Relaxed structures: Li4MoO5

In Li4MoO5, one O atom in 20 (site 2 of 5) was replaced by H, P or Br. All runs used one cell of 40 atoms, in which the atoms and the lattice relaxed.

Li4MoO5 (P-1), relaxed in r2SCAN:
{"group": "P-1", "cell": {"a": 5.045, "b": 5.107, "c": 7.657, "alpha": 108.04, "beta": 102.19, "gamma": 101.47}, "sites": [["Li", "1a", 0, 0, 0], ["Li", "1f", 0.5, 0, 0.5], ["Li", "2i", 0.0785, 0.188, 0.7034], ["Li", "2i", 0.1882, 0.3846, 0.3886], ["Li", "2i", 0.281, 0.6032, 0.0981], ["Mo", "2i", 0.3973, 0.7691, 0.7824], ["O", "2i", 0.0756, 0.6073, 0.8448], ["O", "2i", 0.1694, 0.8123, 0.5751], ["O", "2i", 0.276, 0.0127, 0.2479], ["O", "2i", 0.3685, 0.1782, 0.9593], ["O", "2i", 0.4505, 0.4265, 0.6618]]}

Li4MoO5 (P-1), relaxed in PBEsol:
{"group": "P-1", "cell": {"a": 5.039, "b": 5.09, "c": 7.653, "alpha": 108.35, "beta": 102.05, "gamma": 101.37}, "sites": [["Li", "1a", 0, 0, 0], ["Li", "1f", 0.5, 0, 0.5], ["Li", "2i", 0.0788, 0.1908, 0.7031], ["Li", "2i", 0.1898, 0.3859, 0.3889], ["Li", "2i", 0.2825, 0.6002, 0.0969], ["Mo", "2i", 0.396, 0.7723, 0.7823], ["O", "2i", 0.0749, 0.6084, 0.8452], ["O", "2i", 0.1683, 0.8118, 0.5738], ["O", "2i", 0.2758, 0.0118, 0.2478], ["O", "2i", 0.3685, 0.1777, 0.9587], ["O", "2i", 0.4503, 0.4262, 0.6621]]}

Li4MoO5 (P-1), relaxed in r2SCAN+D3(BJ)-ATM:
{"group": "P-1", "cell": {"a": 5.023, "b": 5.074, "c": 7.628, "alpha": 108.17, "beta": 102.17, "gamma": 101.33}, "sites": [["Li", "1a", 0, 0, 0], ["Li", "1f", 0.5, 0, 0.5], ["Li", "2i", 0.0772, 0.1886, 0.7024], ["Li", "2i", 0.1892, 0.3855, 0.3891], ["Li", "2i", 0.2808, 0.6009, 0.0975], ["Mo", "2i", 0.3964, 0.7699, 0.7819], ["O", "2i", 0.0743, 0.6075, 0.845], ["O", "2i", 0.1679, 0.8113, 0.5732], ["O", "2i", 0.2755, 0.012, 0.248], ["O", "2i", 0.3677, 0.1793, 0.9589], ["O", "2i", 0.4502, 0.4245, 0.661]]}

H substituting for O (site 2 of 5) in Li4MoO5 (P-1), 1 in 20, spin-polarized, relaxed in r2SCAN:
40
Lattice="3.9997 4.9953 0.0138 2.617 -2.2447 -7.0331 -6.066 5.0369 0.0689" pbc="T T T"
Li 1.609 2.769 -6.968
O 4.884 1.759 -6.735
O -0.11 1.747 -6.645
Li 3.262 0.491 -6.322
Li 2.224 5.505 -6.269
O 1.607 -0.705 -5.925
O 0.574 4.309 -5.895
Mo 4.065 3.307 -5.485
Mo -0.981 3.333 -5.422
O -2.448 2.149 -5.243
O 2.577 2.123 -5.249
Li 0.861 1.037 -5.078
Li -0.105 6.014 -4.904
O -1.792 4.72 -4.586
O 3.26 4.678 -4.612
Li 1.552 3.595 -4.251
Li -3.453 3.557 -4.162
O -0.118 2.536 -3.996
O -1.146 7.537 -3.979
Li -2.664 6.358 -3.535
Li -1.783 1.506 -3.384
H 1.76 0.126 -3.018
O 0.666 5.261 -2.924
Li 3.995 4.111 -2.732
Li -1.031 4.166 -2.668
O -2.664 3.06 -2.351
O 2.308 3.072 -2.353
Li -0.337 6.86 -2.101
Li 0.648 1.808 -1.979
O -2.098 5.696 -1.766
O 3.022 5.625 -1.715
Mo 1.527 4.471 -1.5
Mo -3.479 4.489 -1.379
O -1.077 8.543 -1.086
O -0.021 3.488 -1.039
Li -1.719 2.299 -0.705
Li -2.73 7.291 -0.644
O -4.331 6.048 -0.185
O 0.699 6.01 -0.23
Li 0.002 0.004 -0.006

H substituting for O (site 2 of 5) in Li4MoO5 (P-1), 1 in 20, spin-polarized, relaxed in PBEsol:
40
Lattice="4.0017 4.983 0.0057 2.5917 -2.2067 -7.0102 -6.0473 5.007 0.0361" pbc="T T T"
Li 1.593 2.789 -6.965
O 4.861 1.786 -6.711
O -0.127 1.765 -6.647
Li 3.249 0.51 -6.313
Li 2.227 5.493 -6.288
O 1.593 -0.68 -5.913
O 0.568 4.311 -5.905
Mo 4.064 3.296 -5.479
Mo -0.985 3.331 -5.427
O -2.454 2.152 -5.252
O 2.561 2.137 -5.245
Li 0.843 1.038 -5.073
Li -0.103 5.997 -4.916
O -1.798 4.725 -4.597
O 3.249 4.686 -4.626
Li 1.547 3.611 -4.255
Li -3.451 3.567 -4.175
O -0.12 2.54 -3.997
O -1.141 7.527 -3.986
Li -2.684 6.363 -3.538
Li -1.769 1.493 -3.409
H 1.746 0.146 -3.001
O 0.666 5.25 -2.956
Li -1.029 4.148 -2.688
Li 3.987 4.11 -2.736
O -2.658 3.046 -2.369
O 2.306 3.069 -2.35
Li -0.336 6.85 -2.124
Li 0.663 1.809 -1.983
O -2.089 5.678 -1.788
O 3.025 5.615 -1.725
Mo 1.514 4.484 -1.513
Mo -3.469 4.474 -1.399
O -1.065 8.514 -1.117
O -0.021 3.48 -1.049
Li -1.714 2.29 -0.711
Li -2.731 7.274 -0.665
O 0.709 5.989 -0.262
O -4.311 6.018 -0.214
Li 0.004 0.003 -0.006

H substituting for O (site 2 of 5) in Li4MoO5 (P-1), 1 in 20, spin-polarized, relaxed in r2SCAN+D3(BJ)-ATM:
40
Lattice="3.9931 4.9712 0.0078 2.593 -2.2098 -6.9939 -6.0286 4.9907 0.0514" pbc="T T T"
Li 1.598 2.771 -6.943
O 4.864 1.765 -6.698
O -0.108 1.741 -6.62
Li 3.246 0.498 -6.297
Li 2.223 5.475 -6.26
O 1.597 -0.685 -5.895
O 0.578 4.294 -5.878
Mo 4.053 3.297 -5.459
Mo -0.974 3.316 -5.404
O -2.441 2.137 -5.228
O 2.562 2.124 -5.226
Li 0.859 1.038 -5.051
Li -0.091 5.979 -4.884
O -1.783 4.702 -4.567
O 3.246 4.674 -4.595
Li -3.434 3.54 -4.152
Li 1.546 3.594 -4.237
O -0.113 2.526 -3.974
O -1.13 7.499 -3.96
Li -2.659 6.335 -3.517
Li -1.764 1.485 -3.39
H 1.745 0.143 -3.004
O 0.67 5.23 -2.942
Li -1.022 4.134 -2.672
Li 3.986 4.093 -2.726
O -2.646 3.031 -2.358
O 2.307 3.052 -2.352
Li -0.328 6.819 -2.104
Li 0.647 1.801 -1.984
O -2.072 5.66 -1.767
O 3.022 5.598 -1.718
Mo 1.523 4.455 -1.507
Mo -3.457 4.459 -1.388
O -1.059 8.486 -1.097
O -0.019 3.468 -1.043
Li -1.706 2.286 -0.706
Li -2.707 7.253 -0.648
O -4.308 6.013 -0.199
O 0.704 5.981 -0.249
Li 0.002 0.004 -0.005

H substituting for O (site 2 of 5) in Li4MoO5 (P-1), 1 in 20, spin-polarized, relaxed in HSE06:
40
Lattice="3.971 4.9917 0.0247 2.6398 -2.2918 -7.0489 -6.0885 5.0862 0.0982" pbc="T T T"
Li 1.615 2.738 -6.954
O 4.876 1.732 -6.737
O -0.114 1.74 -6.639
Li 3.26 0.478 -6.317
Li 2.203 5.5 -6.242
O 1.613 -0.736 -5.928
O 0.553 4.296 -5.89
Mo 4.062 3.278 -5.482
Mo -0.983 3.327 -5.417
O 2.583 2.094 -5.242
O -2.442 2.154 -5.239
Li 0.857 1.02 -5.088
Li -0.141 6.03 -4.938
O 3.259 4.627 -4.613
O -1.791 4.703 -4.593
Li 1.555 3.554 -4.25
Li -3.456 3.56 -4.147
O -0.131 2.534 -4.012
O -1.172 7.54 -3.979
Li -2.666 6.347 -3.538
Li -1.805 1.544 -3.345
H 1.765 0.098 -3.016
O 0.641 5.278 -2.87
Li 3.963 4.123 -2.711
Li -1.055 4.191 -2.638
O -2.683 3.096 -2.322
O 2.275 3.095 -2.323
Li -0.368 6.888 -2.084
Li 0.649 1.806 -1.92
O -2.136 5.717 -1.756
O 2.987 5.627 -1.694
Mo 1.502 4.478 -1.479
Mo -3.499 4.516 -1.349
O -1.113 8.573 -1.065
O -0.03 3.499 -1.019
Li -1.736 2.305 -0.696
Li -2.76 7.304 -0.638
O 0.679 6.009 -0.198
O -4.348 6.068 -0.169
Li 0.003 0.002 -0.01

P substituting for O (site 2 of 5) in Li4MoO5 (P-1), 1 in 20, spin-polarized, relaxed in r2SCAN:
40
Lattice="3.9898 4.9776 0.0078 2.48 -2.1222 -7.2724 -6.1779 5.1221 -0.2057" pbc="T T T"
Li 6.431 2.885 -7.235
O -0.378 1.984 -7.075
O 4.68 1.941 -6.906
Li 2.041 5.649 -6.674
Li 3.058 0.677 -6.469
O 0.339 4.503 -6.368
O 1.36 -0.521 -6.298
Mo -1.184 3.452 -5.896
O -2.71 2.331 -5.694
O 2.357 2.358 -5.652
Mo 3.929 3.372 -5.721
Li -0.375 6.199 -5.636
Li 0.6 1.212 -5.53
O -1.984 4.902 -5.105
O 3.022 4.819 -5.015
Li 1.33 3.789 -4.659
O -0.378 2.759 -4.411
Li -3.538 3.55 -4.426
O -1.427 7.805 -4.43
Li -1.703 1.381 -3.77
Li -2.272 6.26 -3.81
P 1.58 0.539 -3.345
O 0.62 5.244 -3.14
Li -1.025 4.021 -2.867
Li 3.87 3.872 -2.661
O -2.776 3.143 -2.535
O 2.248 3.101 -2.198
O -2.093 5.725 -1.961
Li -0.307 6.846 -2.028
O 2.961 5.64 -1.786
Mo -3.628 4.618 -1.747
Li 0.656 1.874 -1.598
Mo 1.394 4.613 -1.618
O -1.157 8.559 -1.331
O -0.117 3.549 -1.124
Li -2.883 7.342 -0.887
Li -1.804 2.37 -0.793
O -4.44 6.087 -0.453
O 0.637 6.041 -0.446
Li -1.095 5.063 -0.105

P substituting for O (site 2 of 5) in Li4MoO5 (P-1), 1 in 20, spin-polarized, relaxed in PBEsol:
40
Lattice="4.0002 4.9668 -0.0062 2.4875 -2.0979 -7.2175 -6.1587 5.0832 -0.1969" pbc="T T T"
Li 6.462 2.873 -7.194
O -0.351 1.975 -7.016
O 4.7 1.933 -6.89
Li 2.066 5.635 -6.64
Li 3.094 0.666 -6.418
O 1.39 -0.519 -6.25
O 0.375 4.481 -6.312
Mo -1.141 3.423 -5.84
Mo 3.953 3.377 -5.7
O -2.676 2.313 -5.644
O 2.39 2.34 -5.595
Li 0.631 1.209 -5.501
Li -0.336 6.164 -5.55
O -1.952 4.879 -5.055
O 3.057 4.812 -4.966
Li 1.372 3.751 -4.58
Li -3.505 3.556 -4.409
O -1.368 7.77 -4.405
O -0.348 2.745 -4.344
Li -2.291 6.266 -3.787
Li -1.705 1.395 -3.713
P 1.565 0.564 -3.347
O 0.628 5.241 -3.12
Li -1.033 4.047 -2.855
Li 3.876 3.89 -2.665
O -2.768 3.133 -2.526
O 2.245 3.072 -2.25
Li -0.286 6.829 -2.042
O -2.074 5.702 -1.942
O 2.975 5.613 -1.791
Mo -3.629 4.614 -1.748
Li 0.628 1.853 -1.596
Mo 1.407 4.579 -1.61
O -1.136 8.522 -1.322
O -0.111 3.535 -1.119
Li -2.864 7.311 -0.875
Li -1.812 2.366 -0.792
O -4.418 6.054 -0.455
O 0.657 6.019 -0.434
Li -1.085 5.05 -0.112

P substituting for O (site 2 of 5) in Li4MoO5 (P-1), 1 in 20, spin-polarized, relaxed in r2SCAN+D3(BJ)-ATM:
40
Lattice="3.9922 4.9619 0.0032 2.4813 -2.1086 -7.21 -6.136 5.0697 -0.1828" pbc="T T T"
Li 6.446 2.862 -7.175
O -0.339 1.952 -6.994
O 4.701 1.916 -6.862
Li 2.07 5.604 -6.612
Li 3.089 0.65 -6.426
O 0.38 4.464 -6.288
O 1.384 -0.534 -6.245
Mo -1.138 3.418 -5.816
Mo 3.954 3.349 -5.674
O -2.66 2.288 -5.608
O 2.389 2.322 -5.588
Li 0.637 1.19 -5.488
Li -0.313 6.143 -5.508
O 3.051 4.784 -4.952
O -1.942 4.859 -5.014
Li 1.374 3.736 -4.572
Li -3.492 3.519 -4.371
O -1.353 7.734 -4.361
O -0.338 2.73 -4.331
Li -2.275 6.241 -3.762
Li -1.707 1.386 -3.74
P 1.568 0.543 -3.331
O 0.622 5.234 -3.13
Li -1.021 4.019 -2.855
Li 3.868 3.876 -2.658
O -2.751 3.112 -2.512
O 2.245 3.086 -2.233
Li -0.301 6.816 -2.03
O -2.068 5.692 -1.926
O 2.965 5.618 -1.784
Mo -3.6 4.585 -1.72
Li 0.631 1.859 -1.599
Mo 1.4 4.591 -1.617
O -1.128 8.511 -1.299
O -0.107 3.532 -1.117
Li -1.795 2.355 -0.787
Li -2.86 7.317 -0.847
O 0.65 6.014 -0.437
O -4.412 6.052 -0.422
Li -1.073 5.036 -0.099

Br substituting for O (site 2 of 5) in Li4MoO5 (P-1), 1 in 20, spin-polarized, relaxed in r2SCAN:
40
Lattice="3.9644 4.983 0.0351 2.4272 -2.1349 -7.4201 -6.2026 5.1778 -0.2688" pbc="T T T"
Li 2.366 -2.08 -7.397
O -0.409 1.925 -7.288
O 4.586 1.945 -7.017
Li 1.927 5.654 -6.791
Li 2.917 0.752 -6.667
O 1.287 -0.524 -6.477
O 0.225 4.552 -6.538
Mo -1.333 3.603 -6.01
O -2.794 2.406 -5.858
O 2.248 2.401 -5.839
Mo 3.844 3.378 -5.847
Li -0.514 6.313 -5.829
Li 0.485 1.209 -5.694
O 2.918 4.847 -5.214
O -2.065 4.998 -5.174
Li 1.239 3.837 -4.85
O -0.454 2.783 -4.636
O -1.566 7.855 -4.617
Li -3.663 3.524 -4.472
Li -1.807 1.479 -3.854
Li -2.414 6.377 -3.835
Br 1.523 0.547 -3.503
O 0.631 5.207 -3.196
Li -1.043 4.027 -2.93
O -2.782 3.122 -2.679
Li 3.889 3.941 -2.616
O 2.286 3.117 -2.126
Li -0.31 6.853 -2.078
O -2.134 5.739 -2.035
O 2.95 5.651 -1.759
Li 0.731 1.879 -1.644
Mo -3.516 4.541 -1.58
Mo 1.389 4.627 -1.644
O -1.179 8.611 -1.381
O -0.118 3.532 -1.159
Li -2.881 7.378 -0.956
Li -1.765 2.313 -0.857
O 0.61 6.041 -0.499
O -4.431 6.108 -0.443
Li -1.062 5.069 -0.124

Br substituting for O (site 2 of 5) in Li4MoO5 (P-1), 1 in 20, spin-polarized, relaxed in PBEsol:
40
Lattice="3.9676 4.9819 0.0296 2.4367 -2.1325 -7.3804 -6.1847 5.1586 -0.2498" pbc="T T T"
Li 6.35 2.894 -7.334
O -0.399 1.931 -7.234
O 4.6 1.939 -7.006
Li 1.944 5.649 -6.756
Li 2.941 0.741 -6.612
O 0.249 4.535 -6.488
O 1.309 -0.526 -6.441
Mo -1.305 3.577 -5.956
O -2.77 2.393 -5.826
O 2.265 2.39 -5.791
Mo 3.853 3.386 -5.831
Li -0.495 6.292 -5.78
Li 0.506 1.203 -5.662
O 2.941 4.846 -5.168
O -2.056 4.986 -5.145
Li 1.262 3.828 -4.797
O -0.428 2.766 -4.577
O -1.522 7.831 -4.592
Li -3.635 3.515 -4.447
Li -2.401 6.374 -3.815
Li -1.776 1.478 -3.749
Br 1.531 0.535 -3.485
O 0.634 5.213 -3.162
Li -1.041 4.052 -2.895
O -2.759 3.107 -2.646
Li 3.884 3.94 -2.632
O 2.286 3.102 -2.141
Li -0.283 6.842 -2.071
O -2.115 5.72 -2.02
O 2.959 5.647 -1.768
Li 0.722 1.872 -1.645
Mo -3.514 4.536 -1.569
Mo 1.401 4.606 -1.619
O -1.164 8.588 -1.374
O -0.115 3.528 -1.144
Li -1.766 2.311 -0.857
Li -2.863 7.349 -0.943
O 0.624 6.036 -0.47
O -4.401 6.077 -0.445
Li -1.062 5.07 -0.119

Br substituting for O (site 2 of 5) in Li4MoO5 (P-1), 1 in 20, spin-polarized, relaxed in r2SCAN+D3(BJ)-ATM:
40
Lattice="3.9661 4.9687 0.0303 2.4242 -2.1188 -7.3547 -6.1586 5.126 -0.251" pbc="T T T"
Li 6.338 2.888 -7.306
O -0.38 1.906 -7.204
O 4.606 1.924 -6.97
Li 1.955 5.615 -6.735
Li 2.944 0.726 -6.618
O 0.262 4.517 -6.462
O 1.305 -0.531 -6.419
Mo -1.292 3.568 -5.935
O -2.746 2.363 -5.777
O 2.271 2.375 -5.778
Mo 3.858 3.361 -5.8
Li -0.461 6.263 -5.724
Li 0.519 1.193 -5.643
O 2.94 4.822 -5.145
O -2.026 4.956 -5.091
Li 1.271 3.803 -4.775
O -0.414 2.755 -4.557
O -1.5 7.787 -4.554
Li -3.621 3.493 -4.426
Li -1.794 1.459 -3.841
Li -2.397 6.35 -3.782
Br 1.52 0.54 -3.476
O 0.63 5.2 -3.184
Li -1.032 4.009 -2.916
O -2.757 3.094 -2.645
Li 3.889 3.93 -2.62
O 2.285 3.104 -2.157
Li -0.302 6.825 -2.069
O -2.106 5.71 -1.995
O 2.955 5.632 -1.761
Li 0.712 1.868 -1.648
Mo -3.491 4.514 -1.557
Mo 1.397 4.607 -1.644
O -1.153 8.567 -1.348
O -0.108 3.517 -1.154
Li -1.755 2.301 -0.854
Li -2.863 7.361 -0.916
O 0.625 6.018 -0.484
O -4.409 6.081 -0.419
Li -1.045 5.045 -0.121

Br substituting for O (site 2 of 5) in Li4MoO5 (P-1), 1 in 20, spin-polarized, relaxed in HSE06:
40
Lattice="3.9178 4.9695 0.0484 2.436 -2.1783 -7.4655 -6.236 5.2475 -0.2638" pbc="T T T"
Li 2.356 -2.081 -7.431
O -0.442 1.922 -7.337
O 4.535 1.931 -7.056
Li 1.861 5.664 -6.788
Li 2.867 0.755 -6.698
O 0.165 4.556 -6.589
O 1.277 -0.543 -6.516
Mo -1.375 3.609 -6.053
O 2.212 2.385 -5.875
O -2.841 2.455 -5.941
Mo 3.794 3.359 -5.879
Li -0.591 6.332 -5.941
Li 0.444 1.198 -5.724
O 2.874 4.809 -5.273
O -2.1 5 -5.24
Li 1.194 3.832 -4.908
O -0.512 2.791 -4.696
O -1.659 7.897 -4.666
Li -3.696 3.538 -4.486
Li -2.414 6.367 -3.877
Li -1.803 1.57 -3.658
Br 1.53 0.532 -3.516
O 0.615 5.2 -3.149
Li -1.081 4.089 -2.877
O -2.795 3.155 -2.675
Li 3.853 3.916 -2.607
O 2.256 3.125 -2.08
O -2.169 5.748 -2.061
Li -0.331 6.861 -2.04
O 2.898 5.661 -1.754
Li 0.732 1.877 -1.634
Mo -3.551 4.575 -1.574
Mo 1.361 4.618 -1.61
O -1.23 8.623 -1.41
O -0.143 3.538 -1.149
Li -2.906 7.368 -0.994
Li -1.781 2.329 -0.838
O 0.574 6.035 -0.486
O -4.446 6.125 -0.469
Li -1.093 5.083 -0.108
